YGaSnSi (P4/mmm)

This crystal was modelled from YGaGe2 (P4/mmm) by making a 1 + 1 superlattice of Ge and Si (001) planes, then replacing Ge by Sn.

r2SCAN: meta-GGA DFT (our DFT code), gave the structure
HSE06: hybrid DFT (our DFT code), relaxed for itself
PBEsol: plane-wave DFT (our DFT code), relaxed for itself

Computing times, on virtual CPUs of a shared AMD EPYC server
Method | k-points | One run
r2SCAN (our DFT code) | 9×9×5 | 55 s on 1 CPU
r2SCAN (GPAW) | 9×9×5 | not given
PBEsol (our DFT code) | 9×9×5 | 27 s on 1 CPU
r2SCAN+SOC (our DFT code) | 9×9×5 | 67 s on 2 CPUs
HSE06 (our DFT code) | 7×7×4 | 66 s on 4 CPUs
HISS+SOC (our DFT code) | 7×7×4 | 2.5 min on 16 CPUs
One run is the wall time to compute the 8-atom cell from scratch, at fixed geometry with those k-points, plus any analysis of its bands, orbitals and charges, which differs between methods.

A machine-learned potential finds that this structure, once disturbed, distorts and gains at least 7 meV per atom. HSE06 tends to make a metal's bands too wide and its moments too large, so a GGA is often nearer to measurement. The density of states is a broadened average over interpolated bands, and can be 20% or more from the value at the Fermi level itself. A review of the runs doubts the density of states from HSE06 (our DFT code) and HISS+SOC (our DFT code), as the k-mesh, or the interpolation on it, may be too coarse.

data_YGaSnSi
_symmetry_space_group_name_H-M 'P4/mmm'
_symmetry_Int_Tables_number 123
_cell_length_a 4.315
_cell_length_b 4.315
_cell_length_c 9.083
_cell_angle_alpha 90
_cell_angle_beta 90
_cell_angle_gamma 90
loop_
_atom_site_label
_atom_site_fract_x
_atom_site_fract_y
_atom_site_fract_z
Ga1 0.5 0.5 0.195
Si1 0 0.5 0
Sn1 0 0.5 0.5
Y1 0 0 0.2221

Property | r2SCAN | HSE06 | PBEsol
Formation energy (eV/atom) | −0.384 | −0.412 | −0.481
Volume per atom (Å³) | 21.14 | 21.02 | 20.45
Bulk modulus (GPa) | n/a | 71 | 74
Density of states at E_F (states/eV per atom) | 0.37 | 0.32 | 0.42
Shear modulus (GPa) | n/a | n/a | 36
Debye temperature from elasticity (K) | n/a | n/a | 291

It has no band gap in r2SCAN. It has none in HSE06 or HISS+SOC either. The machine-learned potential SevenNet-l3i5 disagrees on the Debye temperature from elasticity, giving 156 K.

At 0 K, PBEsol finds no imaginary vibration at the zone centre, though the machine-learned potential SevenNet-l3i5 finds it unstable, with imaginary vibration in a supercell of 32 atoms (down to 52i cm⁻¹).